Relaxed structures: Mn3AgN

Biaxial strain was applied to Mn3AgN in the (001) plane. Positive strain is tensile. The atoms and the rest of the lattice relaxed, so that the only stress is the imposed one.

Mn3AgN (P-4m2), spin-polarized, relaxed in PBE (VASP):
{"group": "P-4m2", "cell": {"a": 4.005, "c": 3.88}, "sites": [["Ag", "1a", 0, 0, 0], ["Mn", "1b", 0.5, 0.5, 0], ["Mn", "2g", 0, 0.5, 0.4801], ["N", "1c", 0.5, 0.5, 0.5]]}

Mn3AgN (P-4m2), -0.5% biaxial strain in the (001) plane, spin-polarized, relaxed in PBE (VASP):
{"group": "P-4m2", "cell": {"a": 3.985, "c": 3.893}, "sites": [["Ag", "1a", 0, 0, 0], ["Mn", "1b", 0.5, 0.5, 0], ["Mn", "2g", 0, 0.5, 0.4799], ["N", "1c", 0.5, 0.5, 0.5]]}

Mn3AgN (P-4m2), -1% biaxial strain in the (001) plane, spin-polarized, relaxed in PBE (VASP):
{"group": "P-4m2", "cell": {"a": 3.965, "c": 3.906}, "sites": [["Ag", "1a", 0, 0, 0], ["Mn", "1b", 0.5, 0.5, 0], ["Mn", "2g", 0, 0.5, 0.4797], ["N", "1c", 0.5, 0.5, 0.5]]}

Mn3AgN (P-4m2), -1.5% biaxial strain in the (001) plane, spin-polarized, relaxed in PBE (VASP):
{"group": "P-4m2", "cell": {"a": 3.945, "c": 3.92}, "sites": [["Ag", "1a", 0, 0, 0], ["Mn", "1b", 0.5, 0.5, 0], ["Mn", "2g", 0, 0.5, 0.4795], ["N", "1c", 0.5, 0.5, 0.5]]}

Mn3AgN (P-4m2), -1.5% biaxial strain in the (001) plane, other dimensions held, spin-polarized, relaxed in PBE (VASP):
{"group": "P-4m2", "cell": {"a": 3.945, "c": 3.88}, "sites": [["Ag", "1a", 0, 0, 0], ["Mn", "1b", 0.5, 0.5, 0], ["Mn", "2g", 0, 0.5, 0.4799], ["N", "1c", 0.5, 0.5, 0.5]]}
